Relaxed structures: W3MoSe2Te6

Biaxial strain was applied to W3MoSe2Te6 in the (001) plane. Positive strain is tensile. Indices refer to the conventional cell of the ordered crystal (Pm). The atoms and the rest of the lattice relaxed, so that the only stress is the imposed one.

W3MoSe2Te6 (Pm), relaxed in r2SCAN+D3(BJ) (VASP):
{"group": "Pm", "cell": {"a": 6.147, "b": 3.445, "c": 13.916, "beta": 91.72}, "sites": [["Mo", "1a", 0.5807, 0, 0.4882], ["Se", "1b", 0.3357, 0.5, 0.3924], ["Se", "1b", 0.817, 0.5, 0.0925], ["Te", "1a", 0.1996, 0, 0.5926], ["Te", "1a", 0.3241, 0, 0.1537], ["Te", "1a", 0.6502, 0, 0.8926], ["Te", "1a", 0.837, 0, 0.3321], ["Te", "1b", 0.143, 0.5, 0.8543], ["Te", "1b", 0.6971, 0.5, 0.6294], ["W", "1a", 0.0475, 0, 0.9967], ["W", "1b", 0.4166, 0.5, 0.0103], ["W", "1b", 0.9515, 0.5, 0.4746]]}

W3MoSe2Te6 (Pm), relaxed in rev-vdW-DF2 (VASP):
{"group": "Pm", "cell": {"a": 6.159, "b": 3.448, "c": 13.865, "beta": 91.59}, "sites": [["Mo", "1a", 0.5807, 0, 0.4875], ["Se", "1b", 0.3352, 0.5, 0.3908], ["Se", "1b", 0.8168, 0.5, 0.0943], ["Te", "1a", 0.1986, 0, 0.5928], ["Te", "1a", 0.3232, 0, 0.157], ["Te", "1a", 0.6517, 0, 0.8923], ["Te", "1a", 0.8354, 0, 0.3289], ["Te", "1b", 0.1455, 0.5, 0.8528], ["Te", "1b", 0.6963, 0.5, 0.6307], ["W", "1a", 0.0492, 0, 0.9973], ["W", "1b", 0.4171, 0.5, 0.0116], ["W", "1b", 0.9502, 0.5, 0.4734]]}

W3MoSe2Te6 (Pm), -1.5% biaxial strain in the (001) plane, relaxed in r2SCAN+D3(BJ) (VASP):
{"group": "Pm", "cell": {"a": 6.055, "b": 3.393, "c": 14.116, "beta": 90.89}, "sites": [["Mo", "1a", 0.574, 0, 0.4891], ["Se", "1b", 0.3316, 0.5, 0.3924], ["Se", "1b", 0.8197, 0.5, 0.0925], ["Te", "1a", 0.1901, 0, 0.5935], ["Te", "1a", 0.3254, 0, 0.1521], ["Te", "1a", 0.6611, 0, 0.8916], ["Te", "1a", 0.8342, 0, 0.3335], ["Te", "1b", 0.1544, 0.5, 0.8542], ["Te", "1b", 0.6868, 0.5, 0.6296], ["W", "1a", 0.0539, 0, 0.9959], ["W", "1b", 0.4234, 0.5, 0.0094], ["W", "1b", 0.9454, 0.5, 0.4754]]}

W3MoSe2Te6 (Pm), -1.5% biaxial strain in the (001) plane, relaxed in rev-vdW-DF2 (VASP):
{"group": "Pm", "cell": {"a": 6.067, "b": 3.396, "c": 14.081, "beta": 90.82}, "sites": [["Mo", "1a", 0.5742, 0, 0.4885], ["Se", "1b", 0.3314, 0.5, 0.3908], ["Se", "1b", 0.8197, 0.5, 0.0943], ["Te", "1a", 0.1896, 0, 0.5938], ["Te", "1a", 0.3245, 0, 0.1552], ["Te", "1a", 0.6619, 0, 0.8913], ["Te", "1a", 0.8325, 0, 0.3306], ["Te", "1b", 0.1564, 0.5, 0.8528], ["Te", "1b", 0.6866, 0.5, 0.6309], ["W", "1a", 0.0551, 0, 0.9965], ["W", "1b", 0.4236, 0.5, 0.0106], ["W", "1b", 0.9445, 0.5, 0.4743]]}

W3MoSe2Te6 (Pm), -3% biaxial strain in the (001) plane, relaxed in r2SCAN+D3(BJ) (VASP):
{"group": "Pm", "cell": {"a": 5.963, "b": 3.341, "c": 14.29, "beta": 90.18}, "sites": [["Mo", "1a", 0.5694, 0, 0.4895], ["Se", "1b", 0.3299, 0.5, 0.3919], ["Se", "1b", 0.8205, 0.5, 0.093], ["Te", "1a", 0.183, 0, 0.5945], ["Te", "1a", 0.3255, 0, 0.1511], ["Te", "1a", 0.6689, 0, 0.8906], ["Te", "1a", 0.8338, 0, 0.3344], ["Te", "1b", 0.1625, 0.5, 0.8543], ["Te", "1b", 0.6786, 0.5, 0.6297], ["W", "1a", 0.0576, 0, 0.9957], ["W", "1b", 0.4281, 0.5, 0.0087], ["W", "1b", 0.9422, 0.5, 0.476]]}

W3MoSe2Te6 (Pm), -3% biaxial strain in the (001) plane, relaxed in rev-vdW-DF2 (VASP):
{"group": "Pm", "cell": {"a": 5.975, "b": 3.344, "c": 14.277, "beta": 90.63}, "sites": [["Mo", "1a", 0.5732, 0, 0.489], ["Se", "1b", 0.3314, 0.5, 0.3905], ["Se", "1b", 0.8186, 0.5, 0.0947], ["Te", "1a", 0.1888, 0, 0.595], ["Te", "1a", 0.3239, 0, 0.1537], ["Te", "1a", 0.6636, 0, 0.89], ["Te", "1a", 0.833, 0, 0.332], ["Te", "1b", 0.1577, 0.5, 0.8528], ["Te", "1b", 0.685, 0.5, 0.6309], ["W", "1a", 0.0548, 0, 0.9961], ["W", "1b", 0.425, 0.5, 0.0095], ["W", "1b", 0.945, 0.5, 0.4753]]}

W3MoSe2Te6 (Pm), -4.5% biaxial strain in the (001) plane, relaxed in r2SCAN+D3(BJ) (VASP):
{"group": "Pm", "cell": {"a": 5.87, "b": 3.29, "c": 14.443, "beta": 90.35}, "sites": [["Mo", "1a", 0.571, 0, 0.4896], ["Se", "1b", 0.3317, 0.5, 0.3911], ["Se", "1b", 0.8183, 0.5, 0.0938], ["Te", "1a", 0.1862, 0, 0.5962], ["Te", "1a", 0.3242, 0, 0.1503], ["Te", "1a", 0.6656, 0, 0.889], ["Te", "1a", 0.835, 0, 0.3353], ["Te", "1b", 0.159, 0.5, 0.854], ["Te", "1b", 0.6816, 0.5, 0.6299], ["W", "1a", 0.0542, 0, 0.9955], ["W", "1b", 0.4271, 0.5, 0.0079], ["W", "1b", 0.9458, 0.5, 0.4768]]}

W3MoSe2Te6 (Pm), -4.5% biaxial strain in the (001) plane, relaxed in rev-vdW-DF2 (VASP):
{"group": "Pm", "cell": {"a": 5.882, "b": 3.293, "c": 14.455, "beta": 90.97}, "sites": [["Mo", "1a", 0.5757, 0, 0.4892], ["Se", "1b", 0.3337, 0.5, 0.3896], ["Se", "1b", 0.8161, 0.5, 0.0955], ["Te", "1a", 0.194, 0, 0.5968], ["Te", "1a", 0.3227, 0, 0.1525], ["Te", "1a", 0.6581, 0, 0.8883], ["Te", "1a", 0.8346, 0, 0.3333], ["Te", "1b", 0.1518, 0.5, 0.8527], ["Te", "1b", 0.6903, 0.5, 0.631], ["W", "1a", 0.0498, 0, 0.9959], ["W", "1b", 0.4229, 0.5, 0.0084], ["W", "1b", 0.9501, 0.5, 0.4763]]}

W3MoSe2Te6 (Pm), -4.5% biaxial strain in the (001) plane, other dimensions held, relaxed in r2SCAN+D3(BJ) (VASP):
{"group": "Pm", "cell": {"a": 5.87, "b": 3.29, "c": 13.916, "beta": 91.64}, "sites": [["Mo", "1a", 0.58, 0, 0.4896], ["Se", "1b", 0.3351, 0.5, 0.3884], ["Se", "1b", 0.8153, 0.5, 0.0965], ["Te", "1a", 0.2013, 0, 0.5996], ["Te", "1a", 0.3227, 0, 0.1557], ["Te", "1a", 0.6503, 0, 0.8857], ["Te", "1a", 0.8354, 0, 0.3299], ["Te", "1b", 0.1435, 0.5, 0.8492], ["Te", "1b", 0.6974, 0.5, 0.6346], ["W", "1a", 0.0455, 0, 0.9953], ["W", "1b", 0.4193, 0.5, 0.0086], ["W", "1b", 0.9542, 0.5, 0.4763]]}

W3MoSe2Te6 (Pm), -4.5% biaxial strain in the (001) plane, other dimensions held, relaxed in rev-vdW-DF2 (VASP):
{"group": "Pm", "cell": {"a": 5.882, "b": 3.293, "c": 13.862, "beta": 91.52}, "sites": [["Mo", "1a", 0.5798, 0, 0.4894], ["Se", "1b", 0.3353, 0.5, 0.3868], ["Se", "1b", 0.8151, 0.5, 0.0983], ["Te", "1a", 0.2006, 0, 0.6006], ["Te", "1a", 0.3214, 0, 0.1585], ["Te", "1a", 0.6513, 0, 0.8845], ["Te", "1a", 0.834, 0, 0.3273], ["Te", "1b", 0.1457, 0.5, 0.847], ["Te", "1b", 0.697, 0.5, 0.6366], ["W", "1a", 0.0462, 0, 0.9955], ["W", "1b", 0.4197, 0.5, 0.0091], ["W", "1b", 0.9538, 0.5, 0.4757]]}
